Trigonal Mg4CuO5 from first principles

This crystal was derived from Mg4ZnO5 (R-3m; itself made from MgO by substitution) by replacing Zn by Cu.

Method
PBE: plane-wave DFT, gave the structure
MACE-MPA-0: machine-learned potential, relaxed for itself

Computing times, on virtual CPUs of a shared Intel Xeon (Granite Rapids) server
Method | k-points | One run
PBE | 12×12×12 | 1.9 min on 4 CPUs
r2SCAN | 12×12×12 | 2 min on 6 CPUs
MACE-MPA-0 | n/a | under 1 s on 1 CPU
One run is the wall time to compute the 10-atom cell from scratch, at fixed geometry with those k-points, plus any analysis of its bands, orbitals and charges, which differs between methods.

A machine-learned potential finds that this structure, once disturbed, distorts and gains at least 30 meV per atom. The density of states is a broadened average over interpolated bands, and can be 20% or more from the value at the Fermi level itself. PBE often misses the gap of magnetic compounds like this one. Bulk Mg4CuO5 was computed with parallel spins. At its relaxed geometry under PBE, the lower of two antiparallel starts ends within 15 meV per magnetic atom, so the true order is left open.

Structure
{"space_group": "R-3m (No. 166, hexagonal axes)", "abc_angstrom": [3.016, 3.016, 36.81], "angles": [90, 90, 120], "sites": [["O", "3a", 0, 0, 0], ["O", "6c", 0, 0, 0.4], ["O", "6c", 0, 0, 0.2011], ["Mg", "6c", 0, 0, 0.3], ["Mg", "6c", 0, 0, 0.1001], ["Cu", "3b", 0, 0, 0.5]]}

Properties
Formation energy (eV/atom): PBE gives −2.184, MACE-MPA-0 gives −2.348
Spin moment per atom (μB): PBE gives 0.10
Volume per atom (Å³): PBE gives 9.67, MACE-MPA-0 gives 9.71
Density of states at E_F (states/eV per atom): PBE gives 0.42

It has no band gap in PBE, and the states at the Fermi level are mainly Cu d and O p.

Experiment
A sample of this composition has been made, with a cell that fits Fm-3m (Sidorenko et al., 2001).

Stability
At 0 K, MACE-MPA-0 finds it unstable, with imaginary vibration at the zone centre (down to 59i cm⁻¹).